Relaxed structures: NpAsTe

Films of NpAsTe with (100) faces were cut to different thicknesses. Each has the bulk's composition, and bare surfaces. Indices refer to the conventional cell of the ordered crystal (P4/nmm). The in-plane lattice was held at the bulk's, and all atoms relaxed.

The (100) surface of NpAsTe (P4/nmm), 4.1 Å film, spin-polarized, relaxed in PBEsol:
6
Lattice="4.055 0 0 0 8.6945 0 0 0 15.0275" pbc="T T F"
Te 0 3.993 5.678
As 2.028 8.316 6.853
Np 2.028 2.47 7.295
Np 0 6.225 7.733
As 0 0.379 8.175
Te 2.028 4.702 9.35

The (100) surface of NpAsTe (P4/nmm), 4.1 Å film, spin-polarized, relaxed in r2SCAN:
6
Lattice="4.169 0 0 0 8.9138 0 0 0 15.0275" pbc="T T F"
Te 0 4.146 5.615
As 2.085 8.546 6.822
Np 2.085 2.567 7.217
Np 0 6.346 7.81
As 0 0.367 8.205
Te 2.085 4.768 9.412
